Computed properties of In5P3Sb2 (C2)

The starting structure is that of InP (F-43m), with 2/5 of the P replaced by Sb in one ordered arrangement.

How was it computed?
Our DFT code relaxed the cell in r2SCAN, with our DFT code's soft PAW datasets, plane waves to 500 eV, Gaussian smearing of 0.02 eV. That geometry also served for the hybrid HSE06 (VASP). A copy was also relaxed with PBEsol (our DFT code).

Computing times, on virtual CPUs of a shared AMD EPYC server
Method | k-points | One run
r2SCAN (our DFT code) | 5×5×4 | 1.8 min on 1 CPU
r2SCAN (VASP) | 5×5×4 | not given
PBEsol (our DFT code) | 5×5×4 | 89 s on 1 CPU
r2SCAN+D3(BJ) (our DFT code) | 5×5×4 | 69 s on 1 CPU
HSE06 (VASP) | 3×3×2 | not given
HISS+SOC (our DFT code) | 3×3×2 | 4.4 min on 4 CPUs
One run is the wall time to compute the 10-atom cell from scratch, at fixed geometry with those k-points, plus any analysis of its bands, orbitals and charges, which differs between methods. Semilocal runs correct the energies, forces and stresses of HISS+SOC (our DFT code) for a coarse k-mesh, and a single run's time leaves them out.

Spin-orbit coupling is left out of the properties listed below, though the crystal holds Sb. The formation energy's elemental references include orthorhombic P.

What does the calculation predict?
Band gap (eV): r2SCAN gives 0.49, HSE06 gives 0.77, PBEsol gives 0.07
Formation energy (eV/atom): r2SCAN gives −0.296, PBEsol gives −0.132
Volume per atom (Å³): r2SCAN gives 29.16, PBEsol gives 28.69
Bulk modulus (GPa): PBEsol gives 55

In r2SCAN the gap is direct; the valence edge is mainly Sb p and P p; the conduction edge is mainly In s and P s.

What is known of its stability?
At 0 K, PBEsol finds no imaginary vibration at the zone centre.

Where are the atoms?
{"space_group": "C2 (No. 5)", "abc_angstrom": [13.726, 6.163, 9.714], "angles": [90, 134.79, 90], "sites": [["P", "4c", 0.1063, 0.7508, 0.3107], ["P", "2b", 0, 0.2512, 0.5], ["In", "2a", 0, 0.9552, 0], ["In", "4c", 0.4188, 0.0016, 0.2241], ["In", "4c", 0.1933, 0.02, 0.5823], ["Sb", "4c", 0.1992, 0.2495, 0.1038]]}